Relaxed structures: La2Sb

In La2Sb, one Sb atom in 10 was replaced by As, Pb or Bi. All runs used one cell of 30 atoms, in which the atoms and the lattice relaxed.

As substituting for Sb in La2Sb (I4/mmm), 1 in 10, relaxed in r2SCAN:
{"group": "I4", "cell": {"a": 10.36, "c": 18.229}, "sites": [["As", "2a", 0, 0, 0.2636], ["La", "2a", 0, 0, 0.084], ["La", "2a", 0, 0, 0.7211], ["La", "4b", 0, 0.5, 0.4006], ["La", "8c", 0.0968, 0.8041, 0.3975], ["La", "8c", 0.0984, 0.2902, 0.2219], ["La", "8c", 0.1001, 0.3001, 0.5791], ["La", "8c", 0.1019, 0.8014, 0.8998], ["Sb", "2a", 0, 0, 0.5386], ["Sb", "8c", 0.0973, 0.3017, 0.7615], ["Sb", "8c", 0.1002, 0.2999, 0.038]]}

As substituting for Sb in La2Sb (I4/mmm), 1 in 10, relaxed in PBEsol:
{"group": "I4", "cell": {"a": 10.176, "c": 17.939}, "sites": [["As", "2a", 0, 0, 0.2648], ["La", "2a", 0, 0, 0.0847], ["La", "2a", 0, 0, 0.7202], ["La", "4b", 0, 0.5, 0.401], ["La", "8c", 0.0978, 0.8031, 0.3971], ["La", "8c", 0.0984, 0.2906, 0.2219], ["La", "8c", 0.0995, 0.3003, 0.5794], ["La", "8c", 0.101, 0.8012, 0.9], ["Sb", "2a", 0, 0, 0.5371], ["Sb", "8c", 0.0967, 0.3015, 0.762], ["Sb", "8c", 0.1006, 0.2994, 0.0375]]}

Pb substituting for Sb in La2Sb (I4/mmm), 1 in 10, relaxed in r2SCAN:
{"group": "I4", "cell": {"a": 10.439, "c": 18.288}, "sites": [["La", "2a", 0, 0, 0.0807], ["La", "2a", 0, 0, 0.7192], ["La", "4b", 0, 0.5, 0.4003], ["La", "8c", 0.0996, 0.2989, 0.5783], ["La", "8c", 0.1005, 0.3014, 0.2215], ["La", "8c", 0.1007, 0.7987, 0.9006], ["La", "8c", 0.1063, 0.7905, 0.3994], ["Pb", "2a", 0, 0, 0.2655], ["Sb", "2a", 0, 0, 0.534], ["Sb", "8c", 0.0988, 0.2996, 0.0393], ["Sb", "8c", 0.0991, 0.2985, 0.761]]}

Pb substituting for Sb in La2Sb (I4/mmm), 1 in 10, relaxed in PBEsol:
{"group": "I4", "cell": {"a": 10.248, "c": 18.019}, "sites": [["La", "2a", 0, 0, 0.0796], ["La", "2a", 0, 0, 0.7198], ["La", "4b", 0, 0.5, 0.3999], ["La", "8c", 0.1, 0.299, 0.5789], ["La", "8c", 0.1007, 0.3017, 0.2207], ["La", "8c", 0.1008, 0.799, 0.9005], ["La", "8c", 0.1032, 0.794, 0.4], ["Pb", "2a", 0, 0, 0.2638], ["Sb", "2a", 0, 0, 0.5353], ["Sb", "8c", 0.0988, 0.3002, 0.0381], ["Sb", "8c", 0.0997, 0.299, 0.7621]]}

Bi substituting for Sb in La2Sb (I4/mmm), 1 in 10, relaxed in r2SCAN:
{"group": "I4", "cell": {"a": 10.417, "c": 18.334}, "sites": [["Bi", "2a", 0, 0, 0.2619], ["La", "2a", 0, 0, 0.0775], ["La", "2a", 0, 0, 0.7205], ["La", "4b", 0, 0.5, 0.3997], ["La", "8c", 0.0997, 0.799, 0.9], ["La", "8c", 0.1, 0.2998, 0.5789], ["La", "8c", 0.1006, 0.3032, 0.2207], ["La", "8c", 0.1022, 0.7961, 0.4012], ["Sb", "2a", 0, 0, 0.5372], ["Sb", "8c", 0.0996, 0.2998, 0.0385], ["Sb", "8c", 0.1009, 0.2994, 0.7617]]}

Bi substituting for Sb in La2Sb (I4/mmm), 1 in 10, relaxed in PBEsol:
{"group": "I4", "cell": {"a": 10.231, "c": 18.044}, "sites": [["Bi", "2a", 0, 0, 0.2618], ["La", "2a", 0, 0, 0.0774], ["La", "2a", 0, 0, 0.7206], ["La", "4b", 0, 0.5, 0.3995], ["La", "8c", 0.1, 0.7993, 0.9], ["La", "8c", 0.1002, 0.2998, 0.5793], ["La", "8c", 0.1006, 0.3033, 0.2202], ["La", "8c", 0.1012, 0.7978, 0.4013], ["Sb", "2a", 0, 0, 0.5373], ["Sb", "8c", 0.0995, 0.3001, 0.0376], ["Sb", "8c", 0.1011, 0.2996, 0.7626]]}
